Relaxed structures: LaPdIn

Films of LaPdIn with (10-10) faces were cut to different thicknesses. Each has the bulk's composition, and bare surfaces. The in-plane lattice was held at the bulk's, and all atoms relaxed.

LaPdIn (P-62m), relaxed in r2SCAN:
{"group": "P-62m", "cell": {"a": 7.701, "c": 4.237}, "sites": [["In", "3g", 0, 0.2424, 0.5], ["La", "3f", 0, 0.5845, 0], ["Pd", "1a", 0, 0, 0], ["Pd", "2d", "1/3", "2/3", 0.5]]}

LaPdIn (P-62m), relaxed in PBEsol:
{"group": "P-62m", "cell": {"a": 7.593, "c": 4.199}, "sites": [["In", "3g", 0, 0.2443, 0.5], ["La", "3f", 0, 0.5849, 0], ["Pd", "1a", 0, 0, 0], ["Pd", "2d", "1/3", "2/3", 0.5]]}

The (10-10) surface of LaPdIn (P-62m), 6.6 Å film, relaxed in r2SCAN:
9
Lattice="7.6939 0 0 0 4.244 0 0 0 18.4547" pbc="T T F"
La 5.481 0 6.668
Pd 7.659 2.122 7.275
In 2.878 2.122 7.461
La 0.74 0 9.227
Pd 3.876 0 9.227
In 5.663 2.122 9.227
In 2.878 2.122 10.994
Pd 7.659 2.122 11.18
La 5.481 0 11.786

The (10-10) surface of LaPdIn (P-62m), 6.6 Å film, relaxed in PBEsol:
9
Lattice="7.5833 0 0 0 4.2088 0 0 0 18.4547" pbc="T T F"
La 5.438 0 6.691
Pd 7.546 2.104 7.275
In 2.831 2.104 7.477
La 0.697 0 9.227
Pd 3.805 0 9.227
In 5.576 2.104 9.227
In 2.831 2.104 10.977
Pd 7.546 2.104 11.179
La 5.438 0 11.764

The (10-10) surface of LaPdIn (P-62m), 13.1 Å film, relaxed in r2SCAN:
18
Lattice="7.6939 0 0 0 4.244 0 0 0 25.0219" pbc="T T F"
La 5.433 0 6.646
Pd 7.626 2.122 7.228
In 2.851 2.122 7.345
La 0.703 0 9.157
Pd 3.869 0 9.165
In 5.695 2.122 9.264
In 2.941 2.122 10.771
Pd 0.032 2.122 11.393
La 5.472 0 11.974
La 1.625 0 13.048
Pd 3.879 2.122 13.629
In 6.788 2.122 14.251
In 1.848 2.122 15.758
Pd 0.022 0 15.857
La 4.55 0 15.865
In 6.698 2.122 17.677
Pd 3.779 2.122 17.794
La 1.586 0 18.376

The (10-10) surface of LaPdIn (P-62m), 13.1 Å film, relaxed in PBEsol:
18
Lattice="7.5833 0 0 0 4.2088 0 0 0 25.0219" pbc="T T F"
La 5.402 0 6.719
Pd 7.517 2.104 7.283
In 2.807 2.104 7.407
La 0.68 0 9.214
Pd 3.804 0 9.2
In 5.617 2.104 9.312
In 2.887 2.104 10.808
Pd 0.028 2.104 11.415
La 5.382 0 11.979
La 1.59 0 13.043
Pd 3.82 2.104 13.607
In 6.679 2.104 14.214
In 1.826 2.104 15.71
Pd 0.013 0 15.822
La 4.472 0 15.808
In 6.599 2.104 17.615
Pd 3.725 2.104 17.738
La 1.61 0 18.303

The (10-10) surface of LaPdIn (P-62m), 19.7 Å film, relaxed in r2SCAN:
27
Lattice="7.6939 0 0 0 4.244 0 0 0 31.5892" pbc="T T F"
La 5.425 0 6.596
Pd 7.612 2.122 7.177
In 2.839 2.122 7.288
La 0.691 0 9.109
Pd 3.86 0 9.123
In 5.687 2.122 9.214
In 2.921 2.122 10.725
Pd 0.023 2.122 11.351
La 5.465 0 11.928
La 1.618 0 13.029
Pd 3.869 2.122 13.579
In 6.793 2.122 14.177
Pd 0.012 0 15.795
La 4.522 0 15.795
In 1.878 2.122 15.795
In 6.793 2.122 17.412
Pd 3.869 2.122 18.01
La 1.618 0 18.561
La 5.465 0 19.661
Pd 0.023 2.122 20.238
In 2.921 2.122 20.864
In 5.687 2.122 22.375
La 0.691 0 22.48
Pd 3.86 0 22.466
In 2.839 2.122 24.301
Pd 7.612 2.122 24.413
La 5.425 0 24.993

The (10-10) surface of LaPdIn (P-62m), 19.7 Å film, relaxed in PBEsol:
27
Lattice="7.5833 0 0 0 4.2088 0 0 0 31.5892" pbc="T T F"
La 5.398 0 6.722
Pd 7.505 2.104 7.283
In 2.798 2.104 7.404
La 0.672 0 9.216
Pd 3.796 0 9.204
In 5.611 2.104 9.315
In 2.873 2.104 10.811
Pd 0.021 2.104 11.419
La 5.378 0 11.983
La 1.588 0 13.07
Pd 3.808 2.104 13.609
In 6.681 2.104 14.189
Pd 0.008 0 15.795
La 4.452 0 15.795
In 1.862 2.104 15.795
In 6.681 2.104 17.4
Pd 3.808 2.104 17.98
La 1.588 0 18.519
La 5.378 0 19.607
Pd 0.021 2.104 20.17
In 2.873 2.104 20.778
In 5.611 2.104 22.274
La 0.672 0 22.374
Pd 3.796 0 22.385
In 2.798 2.104 24.185
Pd 7.505 2.104 24.306
La 5.398 0 24.868
